Relaxed structures from a DFT study of Sb on Ga's site in Ga2O3 (R-3c); neutral

They can include metastable forms, forms that only their symmetry keeps from distorting, and reference structures, such as a clean host or a free molecule. Many lattices were held, and may come from another functional.

A supercell with the defect (31 Ga, 48 O and 1 Sb atoms), relaxed in r2SCAN:
80
Lattice="-4.9964 -8.6539 0 -9.9927 0 0 -4.9964 -2.8846 -8.9768" pbc="T T T"
Ga -14.991 -8.654 -8.684
Ga -10.011 -8.583 -8.709
Ga -7.548 -4.376 -8.709
Ga -12.423 -4.347 -8.708
O -8.858 -9.82 -7.86
O -9.222 -7.041 -7.864
O -11.484 -5.803 -7.866
O -14.072 -4.729 -7.86
O -9.276 -4.461 -7.864
O -7.055 -2.755 -7.859
O -14.077 -10.069 -7.831
O -11.731 -8.798 -7.846
O -16.673 -8.733 -7.831
O -14.22 -7.155 -7.831
O -6.499 -5.759 -7.847
O -11.751 -2.746 -7.846
Sb -4.997 -2.884 -7.218
Ga -12.482 -7.221 -7.029
Ga -7.493 -7.197 -7.029
Ga -10.007 -2.889 -7.029
Ga -12.573 -10.08 -6.423
Ga -17.433 -10.035 -6.422
Ga -14.965 -5.848 -6.423
Ga -9.994 -5.77 -6.441
O -15.738 -10.224 -5.579
O -10.803 -10.215 -5.589
O -13.258 -8.52 -5.578
O -8.246 -8.502 -5.581
O -15.975 -7.221 -5.578
O -10.972 -7.218 -5.612
O -13.233 -5.921 -5.581
O -8.25 -5.895 -5.613
O -5.742 -4.251 -5.588
O -10.76 -4.2 -5.614
O -8.504 -2.889 -5.579
O -13.436 -2.844 -5.583
Ga -14.991 -8.654 -4.75
Ga -9.997 -8.65 -4.783
Ga -12.486 -4.328 -4.783
Ga -7.499 -4.332 -4.784
Ga -12.489 -7.208 -4.184
Ga -7.501 -7.211 -4.184
Ga -9.991 -2.889 -4.184
Ga -4.997 -2.884 -4.194
O -9.248 -7.335 -3.372
O -11.724 -5.63 -3.373
O -9.01 -4.341 -3.374
O -4.007 -4.317 -3.384
O -6.731 -3.024 -3.383
O -4.253 -1.31 -3.382
O -11.524 -8.654 -3.348
O -6.51 -8.647 -3.344
O -14.228 -7.346 -3.343
O -6.733 -5.65 -3.348
O -11.724 -3.003 -3.347
O -9.246 -1.31 -3.343
Ga -9.994 -5.769 -2.541
Ga -4.978 -5.766 -2.55
Ga -7.504 -1.462 -2.549
Ga -2.511 -1.427 -2.549
Ga -10.014 -8.647 -1.965
Ga -12.474 -4.314 -1.966
Ga -7.492 -4.35 -1.966
Ga -14.991 -8.654 -1.926
O -8.281 -8.794 -1.172
O -13.467 -5.741 -1.171
O -8.234 -2.778 -1.173
O -13.261 -8.781 -1.072
O -10.763 -7.077 -1.129
O -5.755 -7.096 -1.073
O -8.479 -5.782 -1.129
O -10.74 -4.454 -1.13
O -5.749 -4.455 -1.136
O -3.264 -2.754 -1.134
O -10.968 -1.436 -1.073
O -5.98 -1.449 -1.133
Ga -12.488 -7.167 -0.3
Ga -7.537 -7.23 -0.3
Ga -9.958 -2.912 -0.301
Ga -4.997 -2.885 -0.298

A supercell with the defect (63 Ga, 96 O and 1 Sb atoms), relaxed in r2SCAN:
160
Lattice="9.9927 -5.7693 -4.4884 0 11.5386 -4.4884 9.9927 5.7693 4.4884" pbc="T T T"
Sb 9.993 5.77 -7.211
Ga 10.013 2.809 -6.427
Ga 7.419 7.231 -6.426
Ga 12.545 7.267 -6.426
O 9.238 -1.559 -5.613
O 9 1.425 -5.602
O 11.749 2.74 -5.591
O 9.247 4.409 -5.586
O 6.49 5.763 -5.591
O 11.543 5.804 -5.586
O 9.186 7.095 -5.585
O 14.25 7.082 -5.602
O 6.726 8.8 -5.602
O 11.737 8.806 -5.59
O 16.715 8.78 -5.613
O 4.023 10.086 -5.613
Ga 10.008 0.016 -4.777
Ga 7.487 4.317 -4.775
Ga 12.503 4.326 -4.775
Ga 5.002 8.633 -4.777
Ga 9.987 8.665 -4.774
Ga 14.967 8.66 -4.777
Ga 9.975 -2.81 -4.221
Ga 7.49 1.439 -4.187
Ga 12.498 1.447 -4.194
Ga 4.996 5.761 -4.194
Ga 9.992 5.769 -4.18
Ga 14.994 5.768 -4.187
Ga 17.431 10.044 -4.222
Ga 2.571 10.074 -4.222
Ga 7.493 10.102 -4.187
Ga 12.483 10.1 -4.194
O 11.139 -4.052 -3.374
O 8.249 -3.018 -3.359
O 5.752 -1.298 -3.365
O 10.753 -1.266 -3.368
O 8.475 0.003 -3.363
O 13.479 0.007 -3.372
O 5.75 1.315 -3.367
O 10.752 1.331 -3.367
O 8.25 3.009 -3.359
O 13.251 3.021 -3.364
O 5.983 4.322 -3.364
O 10.98 4.334 -3.367
O 15.971 4.322 -3.366
O 3.258 5.631 -3.372
O 8.256 5.632 -3.366
O 13.255 5.64 -3.359
O 18.233 5.63 -3.365
O 5.769 7.331 -3.367
O 10.742 7.342 -3.366
O 15.745 7.338 -3.362
O 3.519 8.628 -3.368
O 13.457 8.646 -3.367
O 8.473 8.659 -3.358
O 18.474 8.653 -3.359
O 0.914 9.687 -3.374
O 15.705 9.946 -3.368
O 5.757 9.967 -3.362
O 10.743 9.966 -3.363
O 3.254 11.673 -3.359
O 8.256 11.67 -3.366
O 13.239 11.67 -3.372
O 17.925 11.673 -3.373
O 5.992 12.975 -3.365
Ga 7.495 -1.436 -2.54
Ga 12.495 -1.433 -2.548
Ga 4.994 2.887 -2.542
Ga 9.994 2.893 -2.538
Ga 14.988 2.881 -2.542
Ga 2.504 7.203 -2.547
Ga 7.5 7.206 -2.538
Ga 12.483 7.209 -2.538
Ga 17.481 7.209 -2.54
Ga 5.001 11.535 -2.54
Ga 9.995 11.54 -2.542
Ga 14.978 11.538 -2.548
Ga 4.997 0.001 -1.952
Ga 14.974 0.004 -1.967
Ga 2.508 4.337 -1.967
Ga 17.486 4.327 -1.952
Ga 7.494 12.98 -1.952
Ga 12.494 12.967 -1.968
Ga 9.992 0.01 -1.947
Ga 7.496 4.324 -1.946
Ga 12.492 4.331 -1.946
Ga 5.004 8.649 -1.947
Ga 14.98 8.649 -1.947
Ga 9.988 8.653 -1.946
O 16.706 -0.135 -1.166
O 1.522 2.907 -1.166
O 11.748 14.536 -1.167
O 9.008 -1.437 -1.122
O 14.002 -1.431 -1.117
O 1.731 -0.123 -1.077
O 6.735 -0.129 -1.121
O 11.731 -0.121 -1.127
O 4.248 1.575 -1.124
O 9.233 1.577 -1.12
O 14.221 1.579 -1.14
O 19.225 1.561 -1.077
O 6.521 2.88 -1.12
O 11.502 2.894 -1.125
O 16.497 2.892 -1.123
O 4.249 4.201 -1.14
O 9.234 4.2 -1.118
O 14.23 4.207 -1.12
O 1.751 5.897 -1.117
O 6.747 5.899 -1.125
O 11.73 5.898 -1.118
O 16.728 5.898 -1.121
O 4.021 7.208 -1.127
O 9.012 7.21 -1.118
O 14.002 7.208 -1.12
O 6.741 8.523 -1.12
O 11.727 8.515 -1.124
O 16.725 8.52 -1.122
O 4.243 10.225 -1.122
O 9.226 10.221 -1.119
O 14.224 10.221 -1.127
O 6.513 11.539 -1.121
O 11.506 11.527 -1.14
O 9.231 12.841 -1.123
O 14.223 12.842 -1.118
O 9.019 15.869 -1.078
Ga 7.5 1.436 -0.294
Ga 12.486 1.448 -0.307
Ga 17.435 1.436 -0.303
Ga 2.518 1.49 -0.303
Ga 5.003 5.77 -0.307
Ga 9.992 5.769 -0.288
Ga 14.991 5.778 -0.294
Ga 7.486 10.094 -0.294
Ga 12.488 10.09 -0.307
Ga 10.023 14.381 -0.303
Ga 5.037 2.897 0.291
Ga 9.99 2.885 0.297
Ga 14.958 2.914 0.291
Ga 7.496 7.213 0.298
Ga 12.491 7.21 0.298
Ga 9.983 11.497 0.291
O 10.967 1.437 1.108
O 15.888 1.497 1.141
O 3.346 2.799 1.142
O 8.254 2.764 1.134
O 13.227 2.762 1.101
O 5.77 4.471 1.101
O 10.739 4.46 1.131
O 8.485 5.777 1.131
O 13.464 5.767 1.134
O 5.754 7.091 1.108
O 10.753 7.071 1.131
O 8.259 8.777 1.135
O 13.257 8.779 1.108
O 10.979 10.074 1.101
O 10.744 13.01 1.142
Ga 7.494 4.342 1.942
Ga 12.478 4.319 1.942
Ga 10.005 8.647 1.943
Ga 9.992 5.769 2.552

A supercell with the defect (31 Ga, 48 O and 1 Sb atoms), relaxed in HSE06:
80
Lattice="-4.9859 -8.6358 0 -9.9717 0 0 -4.9859 -2.8786 -8.9693" pbc="T T T"
Ga -14.959 -8.635 -8.671
Ga -9.99 -8.565 -8.699
Ga -7.531 -4.366 -8.699
Ga -12.397 -4.337 -8.698
O -8.84 -9.802 -7.862
O -9.202 -7.028 -7.858
O -11.461 -5.79 -7.86
O -14.044 -4.718 -7.862
O -9.255 -4.45 -7.859
O -7.036 -2.747 -7.862
O -14.051 -10.049 -7.826
O -11.704 -8.776 -7.841
O -16.637 -8.711 -7.825
O -14.187 -7.142 -7.826
O -6.489 -5.746 -7.841
O -11.725 -2.743 -7.84
Sb -4.986 -2.877 -7.195
Ga -12.454 -7.205 -7.031
Ga -7.478 -7.181 -7.031
Ga -9.986 -2.884 -7.031
Ga -12.548 -10.058 -6.419
Ga -17.395 -10.012 -6.418
Ga -14.933 -5.837 -6.419
Ga -9.973 -5.757 -6.432
O -15.707 -10.2 -5.576
O -10.78 -10.192 -5.588
O -13.231 -8.506 -5.575
O -8.229 -8.486 -5.578
O -15.937 -7.205 -5.575
O -10.946 -7.203 -5.609
O -13.206 -5.906 -5.579
O -8.234 -5.88 -5.61
O -10.739 -4.194 -5.61
O -5.731 -4.242 -5.586
O -8.483 -2.883 -5.578
O -13.406 -2.84 -5.583
Ga -14.959 -8.636 -4.753
Ga -9.974 -8.631 -4.785
Ga -12.46 -4.32 -4.785
Ga -7.484 -4.323 -4.785
Ga -12.463 -7.193 -4.179
Ga -7.484 -7.195 -4.179
Ga -9.971 -2.882 -4.179
Ga -4.986 -2.878 -4.181
O -9.227 -7.317 -3.372
O -11.698 -5.621 -3.372
O -8.993 -4.331 -3.373
O -4.001 -4.307 -3.384
O -6.716 -3.015 -3.383
O -4.243 -1.309 -3.382
O -11.502 -8.637 -3.346
O -6.498 -8.628 -3.344
O -14.196 -7.329 -3.343
O -6.717 -5.639 -3.346
O -11.699 -2.994 -3.345
O -9.224 -1.31 -3.343
Ga -4.964 -5.754 -2.553
Ga -7.489 -1.46 -2.553
Ga -2.507 -1.422 -2.553
Ga -9.973 -5.757 -2.545
Ga -9.996 -8.627 -1.96
Ga -12.446 -4.302 -1.961
Ga -7.476 -4.344 -1.961
Ga -14.959 -8.636 -1.922
O -8.267 -8.773 -1.176
O -13.435 -5.727 -1.175
O -8.216 -2.776 -1.178
O -13.235 -8.762 -1.075
O -10.744 -7.063 -1.129
O -5.742 -7.083 -1.076
O -8.459 -5.773 -1.129
O -10.716 -4.441 -1.13
O -5.737 -4.445 -1.134
O -3.257 -2.749 -1.133
O -10.943 -1.431 -1.076
O -5.966 -1.446 -1.132
Ga -12.466 -7.152 -0.307
Ga -7.519 -7.218 -0.308
Ga -9.935 -2.902 -0.308
Ga -4.987 -2.879 -0.302

A supercell with the defect (31 Ga, 48 O and 1 Sb atoms), relaxed in PBEsol:
80
Lattice="-5.0039 -8.667 0 -10.0078 0 0 -5.0039 -2.889 -8.9679" pbc="T T T"
Ga -15.013 -8.667 -8.666
Ga -10.029 -8.595 -8.697
Ga -12.44 -4.351 -8.696
Ga -7.558 -4.384 -8.696
O -8.875 -9.844 -7.862
O -9.238 -7.051 -7.857
O -11.5 -5.809 -7.859
O -14.1 -4.729 -7.862
O -9.288 -4.469 -7.857
O -7.055 -2.755 -7.861
O -14.092 -10.086 -7.825
O -16.703 -8.751 -7.825
O -11.75 -8.811 -7.84
O -14.243 -7.158 -7.825
O -6.507 -5.769 -7.841
O -11.769 -2.747 -7.839
Sb -5.004 -2.888 -7.212
Ga -12.501 -7.23 -7.033
Ga -7.505 -7.209 -7.034
Ga -10.02 -2.893 -7.033
Ga -17.458 -10.053 -6.407
Ga -12.59 -10.092 -6.408
Ga -14.991 -5.856 -6.408
Ga -10.009 -5.778 -6.427
O -15.757 -10.242 -5.577
O -10.822 -10.229 -5.579
O -13.278 -8.529 -5.576
O -8.259 -8.516 -5.579
O -16.002 -7.234 -5.575
O -10.992 -7.227 -5.607
O -13.252 -5.929 -5.581
O -8.262 -5.908 -5.609
O -5.751 -4.261 -5.577
O -10.774 -4.205 -5.61
O -8.515 -2.894 -5.577
O -13.453 -2.846 -5.571
Ga -15.013 -8.668 -4.757
Ga -10.013 -8.661 -4.787
Ga -12.504 -4.334 -4.787
Ga -7.511 -4.34 -4.788
Ga -12.508 -7.218 -4.174
Ga -7.513 -7.222 -4.174
Ga -10.005 -2.894 -4.174
Ga -5.004 -2.888 -4.181
O -9.263 -7.347 -3.371
O -11.743 -5.637 -3.372
O -9.021 -4.347 -3.374
O -4.011 -4.323 -3.381
O -6.742 -3.029 -3.38
O -4.261 -1.309 -3.379
O -11.54 -8.665 -3.345
O -6.517 -8.66 -3.345
O -14.25 -7.358 -3.343
O -6.746 -5.657 -3.344
O -11.74 -3.009 -3.343
O -9.26 -1.31 -3.343
Ga -4.985 -5.775 -2.559
Ga -7.515 -1.463 -2.558
Ga -2.514 -1.429 -2.558
Ga -10.009 -5.778 -2.548
Ga -10.029 -8.659 -1.956
Ga -7.504 -4.356 -1.957
Ga -12.493 -4.32 -1.957
Ga -15.013 -8.667 -1.92
O -8.291 -8.81 -1.174
O -13.49 -5.75 -1.172
O -8.245 -2.78 -1.175
O -13.279 -8.796 -1.074
O -10.777 -7.087 -1.128
O -5.763 -7.105 -1.076
O -8.495 -5.79 -1.128
O -10.755 -4.464 -1.13
O -5.756 -4.464 -1.137
O -3.268 -2.757 -1.135
O -5.99 -1.451 -1.133
O -10.987 -1.438 -1.076
Ga -12.507 -7.178 -0.312
Ga -7.547 -7.241 -0.312
Ga -9.973 -2.916 -0.313
Ga -5.005 -2.889 -0.308
